Relaxed structures from a DFT study of Fe on Al's site in Al2O3 (R-3c)

They can include metastable forms and reference structures, such as a clean host or a free molecule. Learned potentials proposed many of the starting structures, and made any amorphous part.

A periodic cell (Al31FeO48, charge -2, atomic moments summing to 2.9 μB), relaxed in DD-RSH-CAM:
80
Lattice="-4.7595 -8.2436 0 -9.5189 0 0 -4.7595 -2.7479 -8.6638" pbc="T T T"
Al -14.278 -8.246 -8.419
Al -9.512 -8.236 -8.411
Al -11.894 -4.13 -8.411
Al -7.146 -4.121 -8.41
O -13.419 -9.589 -7.583
O -8.442 -9.414 -7.643
O -11.163 -8.353 -7.577
O -15.871 -8.314 -7.583
O -13.54 -6.832 -7.585
O -8.777 -6.729 -7.583
O -10.955 -5.518 -7.584
O -6.218 -5.495 -7.58
O -13.446 -4.471 -7.64
O -8.815 -4.238 -7.58
O -11.169 -2.639 -7.579
O -6.661 -2.607 -7.64
Fe -4.757 -2.75 -6.959
Al -11.916 -6.882 -6.743
Al -7.116 -6.881 -6.742
Al -9.517 -2.725 -6.742
Al -11.839 -9.661 -6.261
Al -16.722 -9.647 -6.262
Al -9.517 -5.498 -6.26
Al -14.269 -5.427 -6.263
O -15.012 -9.734 -5.408
O -12.62 -8.14 -5.409
O -7.861 -8.117 -5.404
O -15.196 -6.865 -5.407
O -10.44 -6.864 -5.408
O -12.614 -5.624 -5.403
O -7.871 -5.615 -5.409
O -10.24 -4.015 -5.411
O -8.076 -2.753 -5.401
O -10.31 -9.657 -5.293
O -5.514 -4.107 -5.293
O -12.723 -2.728 -5.293
Al -14.275 -8.246 -4.593
Al -9.519 -8.238 -4.562
Al -11.889 -4.124 -4.563
Al -7.139 -4.13 -4.563
Al -4.759 -2.748 -4.212
Al -11.901 -6.873 -4.095
Al -7.134 -6.872 -4.095
Al -9.518 -2.744 -4.095
O -8.796 -6.974 -3.257
O -11.157 -5.379 -3.26
O -8.595 -4.134 -3.261
O -10.994 -8.217 -3.203
O -6.21 -8.245 -3.248
O -13.55 -6.985 -3.246
O -6.423 -5.414 -3.202
O -3.82 -4.117 -3.243
O -11.135 -2.858 -3.202
O -6.409 -2.876 -3.239
O -8.79 -1.256 -3.248
O -4.041 -1.252 -3.241
Al -9.516 -5.496 -2.406
Al -4.74 -5.486 -2.41
Al -7.136 -1.395 -2.41
Al -2.395 -1.365 -2.41
Al -9.535 -8.252 -1.936
Al -14.277 -8.246 -1.911
Al -11.893 -4.105 -1.936
Al -7.122 -4.137 -1.936
O -12.628 -8.364 -1.07
O -7.894 -8.357 -1.135
O -10.252 -6.753 -1.097
O -5.481 -6.761 -1.07
O -12.802 -5.475 -1.136
O -8.062 -5.507 -1.094
O -10.236 -4.236 -1.096
O -5.476 -4.241 -1.076
O -7.854 -2.665 -1.138
O -3.107 -2.629 -1.079
O -10.441 -1.371 -1.068
O -5.687 -1.381 -1.075
Al -7.172 -6.889 -0.234
Al -11.894 -6.833 -0.236
Al -9.482 -2.773 -0.235
Al -4.756 -2.749 -0.234

A periodic cell (Al31FeO48, charge -3, atomic moments summing to 2.1 μB), relaxed in DD-RSH-CAM:
80
Lattice="-4.7595 -8.2436 0 -9.5189 0 0 -4.7595 -2.7479 -8.6638" pbc="T T T"
Al -14.277 -8.244 -8.438
Al -9.519 -8.199 -8.415
Al -11.856 -4.143 -8.416
Al -7.174 -4.145 -8.415
O -13.438 -9.583 -7.605
O -8.414 -9.354 -7.618
O -11.171 -8.352 -7.578
O -15.856 -8.3 -7.604
O -13.536 -6.848 -7.604
O -8.77 -6.717 -7.593
O -10.948 -5.531 -7.594
O -6.216 -5.503 -7.58
O -13.406 -4.523 -7.614
O -8.829 -4.24 -7.592
O -11.162 -2.634 -7.579
O -6.728 -2.611 -7.613
Fe -4.758 -2.748 -7.123
Al -11.921 -6.89 -6.737
Al -7.106 -6.884 -6.736
Al -9.519 -2.716 -6.737
Al -9.517 -5.497 -6.274
Al -16.702 -9.638 -6.235
Al -11.858 -9.649 -6.232
Al -14.27 -5.448 -6.235
O -15.012 -9.741 -5.427
O -12.616 -8.136 -5.426
O -7.883 -8.106 -5.439
O -15.201 -6.862 -5.425
O -10.431 -6.865 -5.423
O -12.592 -5.611 -5.438
O -7.875 -5.609 -5.424
O -10.244 -4.022 -5.425
O -8.075 -2.779 -5.436
O -10.301 -9.669 -5.324
O -5.511 -4.092 -5.323
O -12.737 -2.732 -5.323
Al -9.523 -8.243 -4.574
Al -11.89 -4.118 -4.575
Al -7.134 -4.132 -4.574
Al -14.276 -8.246 -4.411
Al -4.758 -2.749 -4.238
Al -11.904 -6.867 -4.113
Al -7.136 -6.879 -4.113
Al -9.511 -2.744 -4.113
O -6.291 -8.251 -3.352
O -13.516 -6.912 -3.353
O -8.802 -6.971 -3.271
O -11.15 -5.376 -3.273
O -8.596 -4.142 -3.274
O -3.825 -4.118 -3.257
O -6.408 -2.871 -3.253
O -8.745 -1.326 -3.35
O -4.037 -1.256 -3.255
O -10.982 -8.222 -3.228
O -6.427 -5.401 -3.227
O -11.144 -2.869 -3.227
Al -4.731 -5.556 -2.459
Al -7.202 -1.368 -2.459
Al -2.337 -1.324 -2.459
Al -9.516 -5.497 -2.426
Al -9.532 -8.27 -1.958
Al -11.911 -4.099 -1.958
Al -7.109 -4.124 -1.957
O -12.528 -8.351 -1.085
O -7.886 -8.356 -1.14
O -10.238 -6.755 -1.108
O -5.542 -6.678 -1.086
O -12.805 -5.481 -1.141
O -8.067 -5.493 -1.106
O -10.245 -4.247 -1.107
O -5.477 -4.225 -1.084
O -7.86 -2.658 -1.141
O -3.121 -2.637 -1.085
O -10.482 -1.466 -1.086
O -5.672 -1.388 -1.081
Al -14.277 -8.246 -0.78
Al -4.756 -2.75 -0.258
Al -7.222 -6.867 -0.213
Al -11.85 -6.799 -0.216
Al -9.477 -2.825 -0.214

A periodic cell (Al31FeO48, charge -4, atomic moments summing to 3 μB), relaxed in DD-RSH-CAM:
80
Lattice="-4.7595 -8.2436 0 -9.5189 0 0 -4.7595 -2.7479 -8.6638" pbc="T T T"
Al -9.518 -8.199 -8.45
Al -7.239 -4.144 -8.5
Al -14.263 -8.163 -8.44
Al -12.054 -4.121 -8.248
O -8.466 -9.44 -7.675
O -6.664 -2.629 -7.663
O -13.418 -9.551 -7.621
O -11.168 -8.362 -7.589
O -15.874 -8.276 -7.62
O -13.533 -6.7 -7.575
O -8.777 -6.723 -7.626
O -10.954 -5.57 -7.626
O -6.263 -5.481 -7.638
O -8.853 -4.224 -7.625
O -11.15 -2.572 -7.607
Fe -4.691 -2.953 -7.195
Al -7.116 -6.835 -6.773
Al -9.527 -2.697 -6.769
Al -11.896 -6.935 -6.672
O -12.843 -4.306 -6.672
Al -11.856 -9.676 -6.252
Al -16.681 -9.572 -6.266
Al -9.527 -5.508 -6.316
Al -14.201 -5.489 -6.191
O -14.992 -9.735 -5.45
O -7.893 -8.068 -5.492
O -10.392 -6.891 -5.454
O -7.878 -5.587 -5.456
O -10.286 -4.035 -5.469
O -8.084 -2.802 -5.476
O -10.298 -9.689 -5.363
O -12.621 -8.235 -5.431
O -15.203 -6.853 -5.45
O -12.588 -5.878 -5.256
O -5.514 -4.092 -5.349
O -12.721 -2.491 -5.199
Al -12.065 -4.139 -4.989
Al -9.52 -8.249 -4.601
Al -7.141 -4.124 -4.597
Al -14.264 -8.279 -4.409
Al -7.145 -6.874 -4.152
Al -4.766 -2.722 -4.235
Al -9.559 -2.773 -4.117
Al -11.9 -6.895 -3.987
O -6.323 -8.258 -3.419
O -3.84 -4.148 -3.351
O -13.55 -6.983 -3.295
O -8.794 -6.959 -3.293
O -8.596 -4.156 -3.301
O -6.41 -2.878 -3.277
O -8.748 -1.368 -3.336
O -4.075 -1.224 -3.252
O -10.964 -8.244 -3.248
O -11.128 -5.427 -3.211
O -6.428 -5.42 -3.238
O -11.131 -2.854 -3.219
Al -4.73 -5.577 -2.467
Al -2.375 -1.327 -2.54
Al -9.515 -5.5 -2.429
Al -7.188 -1.378 -2.411
Al -11.907 -4.097 -2.087
Al -9.555 -8.261 -1.955
Al -7.114 -4.127 -1.979
O -12.485 -8.23 -1.199
O -12.814 -5.452 -1.164
O -7.858 -2.675 -1.154
O -10.636 -1.391 -1.194
O -7.943 -8.318 -1.137
O -10.214 -6.726 -1.107
O -8.055 -5.468 -1.099
O -5.489 -4.259 -1.119
O -10.23 -4.205 -1.105
O -3.187 -2.65 -1.137
O -5.704 -1.381 -1.118
O -5.505 -6.756 -1.034
Al -14.202 -8.367 -0.828
Al -11.84 -6.782 -0.267
Al -9.56 -2.685 -0.292
Al -4.82 -2.739 -0.302
Al -7.217 -6.87 -0.237

A periodic cell (Al31FeO48, charge -5), relaxed in DD-RSH-CAM:
80
Lattice="-4.7595 -8.2436 0 -9.5189 0 0 -4.7595 -2.7479 -8.6638" pbc="T T T"
Al -7.262 -4.158 -8.524
Al -14.254 -8.195 -8.443
Al -9.521 -8.23 -8.43
Al -12.034 -4.1 -8.261
O -6.543 -5.64 -7.838
O -8.489 -9.481 -7.676
O -6.574 -2.672 -7.682
O -13.377 -9.59 -7.63
O -11.16 -8.389 -7.58
O -15.874 -8.314 -7.621
O -13.504 -6.797 -7.566
O -8.839 -6.755 -7.612
O -10.954 -5.587 -7.632
O -8.871 -4.219 -7.633
O -11.115 -2.551 -7.644
Fe -4.743 -3.452 -7.289
Al -7.151 -6.879 -6.792
Al -9.521 -2.694 -6.766
Al -11.891 -6.948 -6.68
O -12.662 -4.179 -6.635
Al -11.804 -9.69 -6.258
Al -16.734 -9.615 -6.29
Al -9.531 -5.502 -6.32
Al -14.142 -5.445 -6.213
O -14.986 -9.734 -5.461
O -7.902 -8.063 -5.502
O -15.212 -6.822 -5.479
O -7.885 -5.572 -5.45
O -10.249 -4.02 -5.452
O -8.052 -2.799 -5.483
O -12.608 -8.231 -5.431
O -10.401 -6.875 -5.44
O -10.302 -9.652 -5.316
O -12.586 -5.85 -5.282
O -5.481 -4.027 -5.32
O -12.691 -2.447 -5.103
Al -12.029 -4.099 -4.943
Al -9.52 -8.226 -4.584
Al -7.118 -4.115 -4.587
Al -14.268 -8.264 -4.433
Al -7.139 -6.851 -4.172
Al -4.755 -2.685 -4.23
Al -9.544 -2.757 -4.117
Al -11.904 -6.88 -4.009
O -6.329 -8.245 -3.437
O -8.742 -1.348 -3.356
O -13.561 -6.95 -3.33
O -8.789 -6.934 -3.298
O -8.585 -4.132 -3.282
O -3.835 -4.141 -3.339
O -10.966 -8.214 -3.238
O -11.131 -5.408 -3.223
O -6.425 -5.401 -3.248
O -11.109 -2.855 -3.211
O -6.419 -2.857 -3.241
O -4.081 -1.183 -3.232
Al -4.733 -5.558 -2.469
Al -2.366 -1.322 -2.542
Al -9.516 -5.48 -2.423
Al -7.206 -1.345 -2.403
Al -11.906 -4.081 -2.066
Al -9.559 -8.252 -1.947
Al -7.143 -4.085 -1.949
O -12.494 -8.186 -1.248
O -12.816 -5.44 -1.157
O -3.245 -2.623 -1.213
O -10.621 -1.387 -1.195
O -7.938 -8.309 -1.136
O -10.208 -6.72 -1.11
O -8.039 -5.478 -1.104
O -5.51 -4.267 -1.119
O -10.22 -4.223 -1.107
O -7.89 -2.617 -1.095
O -5.719 -1.367 -1.104
O -5.495 -6.764 -1.025
Al -14.182 -8.359 -0.766
Al -11.846 -6.779 -0.261
Al -4.836 -2.753 -0.303
Al -7.193 -6.884 -0.233
Al -9.659 -2.685 -0.121

A periodic cell (Al31FeO48, charge +3, atomic moments summing to 2.3 μB), relaxed in DD-RSH-CAM:
80
Lattice="-4.7595 -8.2436 0 -9.5189 0 0 -4.7595 -2.7479 -8.6638" pbc="T T T"
Al -7.179 -4.278 -8.476
Al -11.754 -4.11 -8.522
Al -14.291 -8.256 -8.427
Al -9.54 -8.261 -8.405
O -13.433 -4.219 -7.689
O -6.395 -2.78 -7.669
O -13.313 -9.621 -7.585
O -8.545 -9.587 -7.571
O -15.909 -8.348 -7.574
O -8.804 -6.763 -7.594
O -13.564 -6.715 -7.602
O -10.966 -5.487 -7.605
O -6.19 -5.524 -7.568
O -8.776 -4.261 -7.599
O -11.139 -2.63 -7.59
O -11.188 -8.388 -7.547
Al -11.897 -6.826 -6.758
Al -9.49 -2.766 -6.795
Al -7.179 -6.897 -6.735
Fe -4.694 -2.689 -6.609
Al -9.504 -5.502 -6.252
Al -16.585 -9.584 -6.235
Al -11.955 -9.462 -6.161
Al -14.382 -5.621 -6.177
O -12.674 -5.568 -5.504
O -7.976 -2.747 -5.491
O -14.953 -9.734 -5.413
O -10.302 -9.699 -5.362
O -12.674 -8.051 -5.384
O -7.877 -8.14 -5.41
O -15.244 -6.925 -5.375
O -10.474 -6.846 -5.411
O -7.855 -5.619 -5.426
O -5.449 -4.066 -5.383
O -10.219 -3.994 -5.426
O -12.72 -2.716 -5.3
Al -9.521 -8.213 -4.566
Al -11.885 -4.204 -4.635
Al -7.109 -4.15 -4.578
Al -14.3 -8.241 -4.52
Al -9.389 -2.724 -4.191
Al -11.91 -6.885 -4.063
Al -7.161 -6.874 -4.079
Al -4.738 -2.75 -3.972
O -11.196 -5.339 -3.275
O -8.593 -4.102 -3.29
O -6.401 -2.877 -3.252
O -11.095 -2.703 -3.312
O -8.769 -1.254 -3.266
O -10.983 -8.233 -3.234
O -6.217 -8.233 -3.216
O -13.562 -6.972 -3.222
O -8.808 -6.971 -3.249
O -6.427 -5.395 -3.236
O -3.803 -4.128 -3.22
O -4.031 -1.242 -3.233
Al -9.527 -5.47 -2.446
Al -4.794 -5.511 -2.402
Al -7.138 -1.389 -2.44
Al -2.431 -1.259 -2.364
Al -14.267 -8.242 -1.901
Al -9.546 -8.215 -1.924
Al -11.997 -4.236 -1.858
Al -7.141 -4.118 -1.94
O -10.3 -4.207 -1.172
O -12.625 -8.377 -1.052
O -7.888 -8.356 -1.076
O -10.262 -6.733 -1.086
O -12.866 -5.553 -1.061
O -8.107 -5.457 -1.095
O -5.495 -4.273 -1.088
O -3.103 -2.668 -1.121
O -7.856 -2.641 -1.115
O -5.652 -1.392 -1.113
O -5.527 -6.81 -1.007
O -10.431 -1.382 -1.042
Al -7.22 -6.821 -0.298
Al -9.504 -2.819 -0.316
Al -4.769 -2.794 -0.254
Al -11.891 -6.879 -0.224

A periodic cell (Al31FeO48, charge -1), relaxed in DD-RSH-CAM:
80
Lattice="-4.7595 -8.2436 0 -9.5189 0 0 -4.7595 -2.7479 -8.6638" pbc="T T T"
Al -14.277 -8.244 -8.424
Al -9.505 -8.249 -8.413
Al -11.907 -4.13 -8.414
Al -7.138 -4.11 -8.413
O -13.379 -9.606 -7.586
O -8.526 -9.544 -7.619
O -11.161 -8.355 -7.582
O -15.904 -8.34 -7.584
O -13.545 -6.786 -7.586
O -8.784 -6.743 -7.583
O -10.964 -5.507 -7.584
O -6.218 -5.493 -7.584
O -13.516 -4.33 -7.618
O -8.8 -4.237 -7.582
O -11.17 -2.64 -7.584
O -6.506 -2.614 -7.619
Al -11.904 -6.878 -6.744
Al -7.126 -6.874 -6.744
Al -9.518 -2.738 -6.745
Fe -4.758 -2.75 -6.684
Al -16.689 -9.63 -6.272
Al -11.872 -9.642 -6.273
Al -14.268 -5.464 -6.273
Al -9.517 -5.497 -6.259
O -15.007 -9.736 -5.418
O -10.279 -9.696 -5.358
O -12.623 -8.135 -5.42
O -7.866 -8.125 -5.415
O -15.199 -6.868 -5.417
O -10.44 -6.868 -5.414
O -12.617 -5.616 -5.414
O -7.867 -5.615 -5.414
O -5.5 -4.06 -5.359
O -10.242 -4.012 -5.416
O -8.067 -2.753 -5.412
O -12.772 -2.741 -5.359
Al -14.276 -8.246 -4.589
Al -9.518 -8.24 -4.569
Al -11.89 -4.125 -4.569
Al -7.14 -4.128 -4.57
Al -11.899 -6.872 -4.096
Al -7.134 -6.872 -4.095
Al -9.517 -2.745 -4.095
Al -4.758 -2.748 -4.122
O -6.211 -8.245 -3.253
O -13.548 -6.985 -3.252
O -8.792 -6.979 -3.255
O -11.164 -5.38 -3.256
O -8.593 -4.129 -3.257
O -8.79 -1.258 -3.253
O -10.981 -8.233 -3.234
O -6.417 -5.394 -3.233
O -3.828 -4.121 -3.244
O -11.154 -2.861 -3.232
O -6.409 -2.868 -3.242
O -4.034 -1.256 -3.243
Al -9.516 -5.496 -2.407
Al -4.751 -5.494 -2.409
Al -7.137 -1.382 -2.409
Al -2.383 -1.371 -2.409
Al -14.276 -8.245 -1.918
Al -9.526 -8.248 -1.928
Al -11.894 -4.115 -1.928
Al -7.131 -4.129 -1.927
O -12.623 -8.365 -1.086
O -7.879 -8.36 -1.109
O -10.252 -6.756 -1.091
O -5.483 -6.756 -1.087
O -12.812 -5.485 -1.108
O -8.06 -5.504 -1.089
O -10.239 -4.234 -1.09
O -5.481 -4.242 -1.081
O -7.86 -2.649 -1.11
O -3.105 -2.632 -1.083
O -10.445 -1.373 -1.085
O -5.684 -1.377 -1.08
Al -11.905 -6.859 -0.239
Al -7.143 -6.886 -0.239
Al -4.756 -2.75 -0.243
Al -9.501 -2.748 -0.238

A periodic cell (Al31FeO48, charge +1, atomic moments summing to 4 μB), relaxed in DD-RSH-CAM:
80
Lattice="-4.7595 -8.2436 0 -9.5189 0 0 -4.7595 -2.7479 -8.6638" pbc="T T T"
Al -11.864 -4.145 -8.453
Al -14.295 -8.244 -8.425
Al -9.525 -8.222 -8.423
Al -7.156 -4.14 -8.433
O -13.402 -9.624 -7.598
O -8.599 -9.555 -7.557
O -15.934 -8.357 -7.571
O -11.181 -8.369 -7.574
O -13.551 -6.787 -7.579
O -8.789 -6.747 -7.582
O -10.965 -5.507 -7.589
O -6.207 -5.49 -7.574
O -13.498 -4.341 -7.632
O -8.8 -4.239 -7.587
O -11.204 -2.638 -7.577
O -6.486 -2.62 -7.589
Fe -4.738 -2.839 -6.845
Al -11.893 -6.863 -6.748
Al -7.141 -6.862 -6.744
Al -9.557 -2.768 -6.747
Al -12.041 -9.594 -6.344
Al -14.274 -5.545 -6.251
Al -9.511 -5.494 -6.261
Al -16.655 -9.597 -6.241
O -15.008 -9.737 -5.414
O -12.638 -8.127 -5.425
O -7.875 -8.121 -5.406
O -15.205 -6.88 -5.404
O -10.437 -6.852 -5.408
O -12.621 -5.608 -5.415
O -7.856 -5.607 -5.415
O -10.244 -4.007 -5.425
O -5.471 -4.025 -5.387
O -12.834 -2.719 -5.366
O -8.064 -2.737 -5.424
O -10.35 -9.615 -5.331
Al -14.279 -8.253 -4.567
Al -11.87 -4.132 -4.566
Al -7.137 -4.114 -4.586
Al -9.465 -8.121 -4.498
Al -11.906 -6.863 -4.095
Al -7.102 -6.853 -4.084
Al -9.512 -2.744 -4.089
Al -4.693 -2.801 -4.016
O -10.962 -8.249 -3.273
O -11.157 -5.386 -3.252
O -8.575 -4.117 -3.261
O -6.379 -2.834 -3.287
O -8.784 -1.259 -3.251
O -6.205 -8.244 -3.244
O -13.543 -6.99 -3.246
O -8.766 -6.964 -3.233
O -6.398 -5.371 -3.242
O -3.805 -4.15 -3.229
O -11.159 -2.868 -3.243
O -4.029 -1.252 -3.249
Al -9.511 -5.483 -2.408
Al -4.747 -5.516 -2.397
Al -7.136 -1.379 -2.42
Al -2.368 -1.377 -2.412
Al -14.271 -8.254 -1.925
Al -9.513 -8.253 -1.893
Al -11.889 -4.131 -1.914
Al -7.128 -4.135 -1.93
O -12.622 -8.363 -1.079
O -7.863 -8.366 -1.094
O -10.249 -6.764 -1.089
O -5.481 -6.764 -1.079
O -12.82 -5.502 -1.079
O -8.062 -5.501 -1.09
O -10.24 -4.245 -1.086
O -5.479 -4.242 -1.086
O -7.849 -2.647 -1.118
O -3.103 -2.639 -1.083
O -10.436 -1.378 -1.074
O -5.678 -1.38 -1.087
Al -7.141 -6.873 -0.287
Al -9.499 -2.769 -0.259
Al -11.894 -6.867 -0.246
Al -4.753 -2.757 -0.244

A periodic cell (Al31FeO48, charge -4, atomic moments summing to 1 μB), relaxed in DD-RSH-CAM:
80
Lattice="-4.7595 -8.2436 0 -9.5189 0 0 -4.7595 -2.7479 -8.6638" pbc="T T T"
Al -7.248 -4.139 -8.511
Al -14.27 -8.158 -8.437
Al -9.515 -8.228 -8.436
Al -11.966 -4.116 -8.298
O -8.483 -9.5 -7.682
O -6.326 -5.506 -7.669
O -6.63 -2.617 -7.673
O -13.405 -9.544 -7.62
O -11.164 -8.358 -7.583
O -15.886 -8.287 -7.624
O -13.538 -6.688 -7.568
O -8.783 -6.744 -7.621
O -10.935 -5.581 -7.623
O -8.847 -4.224 -7.62
O -11.12 -2.564 -7.618
Fe -4.771 -3.191 -7.282
Al -7.12 -6.851 -6.773
Al -9.513 -2.686 -6.763
Al -11.887 -6.928 -6.679
O -12.776 -4.236 -6.716
Al -16.718 -9.604 -6.277
Al -9.518 -5.506 -6.313
Al -11.829 -9.667 -6.25
Al -14.177 -5.476 -6.207
O -14.992 -9.737 -5.453
O -7.9 -8.075 -5.497
O -15.202 -6.844 -5.459
O -10.265 -4.03 -5.464
O -8.066 -2.797 -5.478
O -12.616 -8.213 -5.433
O -10.398 -6.883 -5.441
O -7.88 -5.589 -5.446
O -5.502 -4.088 -5.356
O -10.305 -9.679 -5.327
O -12.59 -5.84 -5.279
O -12.711 -2.484 -5.15
Al -12.043 -4.115 -5.009
Al -9.521 -8.244 -4.59
Al -7.131 -4.125 -4.592
Al -14.27 -8.273 -4.422
Al -7.145 -6.866 -4.157
Al -4.761 -2.715 -4.228
Al -9.556 -2.766 -4.117
Al -11.902 -6.88 -4.005
O -6.326 -8.252 -3.426
O -13.551 -6.975 -3.303
O -8.796 -6.954 -3.292
O -8.59 -4.144 -3.29
O -3.848 -4.145 -3.338
O -6.415 -2.877 -3.261
O -8.749 -1.358 -3.343
O -10.979 -8.228 -3.228
O -11.13 -5.423 -3.212
O -6.431 -5.417 -3.238
O -11.126 -2.859 -3.22
O -4.084 -1.212 -3.233
Al -2.376 -1.331 -2.558
Al -4.732 -5.567 -2.467
Al -9.517 -5.492 -2.426
Al -7.198 -1.368 -2.42
Al -11.912 -4.098 -2.088
Al -7.124 -4.113 -1.964
Al -9.561 -8.257 -1.945
O -12.493 -8.264 -1.159
O -12.816 -5.464 -1.16
O -10.642 -1.395 -1.22
O -7.947 -8.31 -1.127
O -10.217 -6.722 -1.106
O -8.058 -5.46 -1.09
O -5.497 -4.267 -1.113
O -10.232 -4.204 -1.102
O -3.195 -2.651 -1.147
O -7.87 -2.639 -1.119
O -5.709 -1.386 -1.09
O -5.509 -6.76 -1.031
Al -14.224 -8.362 -0.834
Al -11.841 -6.784 -0.259
Al -4.805 -2.765 -0.296
Al -9.598 -2.672 -0.257
Al -7.218 -6.862 -0.233

A periodic cell (Al31FeO48, charge +1, atomic moments summing to 3.9 μB), relaxed in HSE06:
80
Lattice="-4.7595 -8.2436 0 -9.5189 0 0 -4.7595 -2.7479 -8.6638" pbc="T T T"
Al -11.856 -4.107 -8.452
Al -14.279 -8.239 -8.429
Al -9.536 -8.224 -8.441
Al -7.157 -4.139 -8.439
O -13.371 -9.612 -7.589
O -8.585 -9.597 -7.573
O -15.928 -8.354 -7.584
O -11.175 -8.36 -7.583
O -8.793 -6.757 -7.585
O -13.549 -6.725 -7.589
O -10.979 -5.488 -7.587
O -6.203 -5.488 -7.578
O -13.54 -4.183 -7.553
O -8.795 -4.238 -7.586
O -11.172 -2.629 -7.579
O -6.469 -2.642 -7.591
Al -11.89 -6.862 -6.746
Al -7.145 -6.87 -6.744
Al -9.517 -2.756 -6.741
Fe -4.761 -2.744 -6.731
Al -11.944 -9.608 -6.281
Al -9.515 -5.495 -6.258
Al -16.623 -9.612 -6.241
Al -14.285 -5.537 -6.237
O -10.252 -9.756 -5.444
O -14.99 -9.734 -5.41
O -12.629 -8.13 -5.423
O -7.866 -8.138 -5.423
O -15.202 -6.885 -5.412
O -10.438 -6.878 -5.424
O -12.627 -5.605 -5.421
O -7.861 -5.61 -5.418
O -10.24 -4.014 -5.415
O -5.47 -4.038 -5.383
O -12.78 -2.727 -5.353
O -8.054 -2.749 -5.418
Al -14.273 -8.25 -4.563
Al -9.494 -8.221 -4.569
Al -11.876 -4.141 -4.56
Al -7.159 -4.124 -4.561
Al -11.898 -6.876 -4.098
Al -7.129 -6.871 -4.089
Al -9.519 -2.747 -4.088
Al -4.736 -2.767 -4.042
O -10.968 -8.261 -3.28
O -8.782 -6.981 -3.253
O -11.167 -5.395 -3.253
O -6.408 -5.383 -3.251
O -6.404 -2.86 -3.25
O -4.031 -1.261 -3.255
O -6.211 -8.247 -3.248
O -13.544 -6.987 -3.248
O -8.593 -4.118 -3.245
O -3.828 -4.138 -3.237
O -11.16 -2.866 -3.237
O -8.786 -1.263 -3.247
Al -9.517 -5.5 -2.416
Al -4.759 -5.508 -2.41
Al -7.139 -1.373 -2.421
Al -2.373 -1.376 -2.415
Al -14.275 -8.246 -1.922
Al -9.51 -8.248 -1.931
Al -11.903 -4.131 -1.923
Al -7.14 -4.118 -1.92
O -12.618 -8.351 -1.078
O -7.866 -8.361 -1.093
O -10.24 -6.765 -1.098
O -5.488 -6.764 -1.075
O -12.825 -5.503 -1.077
O -8.064 -5.489 -1.084
O -10.255 -4.249 -1.086
O -5.49 -4.234 -1.085
O -7.877 -2.624 -1.071
O -3.107 -2.642 -1.085
O -10.436 -1.375 -1.072
O -5.678 -1.375 -1.093
Al -11.874 -6.863 -0.26
Al -7.153 -6.866 -0.265
Al -9.542 -2.773 -0.276
Al -4.757 -2.751 -0.244

A periodic cell (Al31FeO48, charge +2, atomic moments summing to 2.9 μB), relaxed in HSE06:
80
Lattice="-4.7595 -8.2436 0 -9.5189 0 0 -4.7595 -2.7479 -8.6638" pbc="T T T"
Al -9.554 -8.219 -8.451
Al -7.145 -4.171 -8.453
Al -14.281 -8.244 -8.43
Al -11.855 -4.104 -8.45
O -13.33 -9.633 -7.594
O -15.95 -8.368 -7.591
O -11.178 -8.372 -7.582
O -8.799 -6.769 -7.587
O -13.545 -6.733 -7.593
O -10.979 -5.486 -7.591
O -6.197 -5.499 -7.581
O -8.775 -4.238 -7.586
O -11.175 -2.62 -7.582
O -8.656 -9.657 -7.537
O -13.544 -4.167 -7.537
O -6.342 -2.675 -7.533
Al -11.883 -6.859 -6.744
Al -7.152 -6.868 -6.747
Al -9.512 -2.764 -6.746
Fe -4.761 -2.751 -6.674
Al -16.602 -9.594 -6.255
Al -11.947 -9.584 -6.257
Al -14.279 -5.56 -6.258
Al -9.517 -5.497 -6.262
O -10.258 -9.764 -5.415
O -14.988 -9.732 -5.417
O -12.633 -8.122 -5.417
O -7.868 -8.145 -5.429
O -15.206 -6.886 -5.418
O -10.438 -6.874 -5.422
O -12.633 -5.602 -5.428
O -7.862 -5.61 -5.422
O -10.246 -4.01 -5.423
O -5.45 -4.01 -5.414
O -12.838 -2.723 -5.413
O -8.048 -2.748 -5.43
Al -14.276 -8.245 -4.557
Al -9.489 -8.203 -4.556
Al -11.874 -4.164 -4.56
Al -7.185 -4.12 -4.559
Al -11.899 -6.884 -4.091
Al -7.123 -6.863 -4.092
Al -9.53 -2.74 -4.092
Al -4.754 -2.747 -3.98
O -10.96 -8.259 -3.274
O -8.772 -6.981 -3.25
O -6.403 -5.366 -3.272
O -8.601 -4.108 -3.251
O -11.187 -2.863 -3.272
O -6.214 -8.242 -3.248
O -13.547 -6.982 -3.246
O -11.176 -5.397 -3.25
O -3.833 -4.136 -3.248
O -6.42 -2.854 -3.25
O -8.79 -1.263 -3.247
O -4.014 -1.254 -3.249
Al -9.517 -5.495 -2.428
Al -4.765 -5.507 -2.414
Al -7.144 -1.36 -2.413
Al -2.359 -1.376 -2.415
Al -14.276 -8.244 -1.924
Al -9.502 -8.248 -1.917
Al -11.907 -4.137 -1.918
Al -7.143 -4.105 -1.921
O -7.843 -8.359 -1.062
O -12.624 -8.346 -1.071
O -10.221 -6.763 -1.092
O -5.497 -6.764 -1.072
O -12.833 -5.518 -1.062
O -8.07 -5.474 -1.096
O -10.259 -4.257 -1.092
O -5.493 -4.23 -1.094
O -7.878 -2.617 -1.065
O -3.107 -2.647 -1.09
O -10.429 -1.382 -1.073
O -5.673 -1.374 -1.093
Al -11.854 -6.875 -0.287
Al -7.159 -6.829 -0.293
Al -9.542 -2.785 -0.288
Al -4.759 -2.751 -0.245
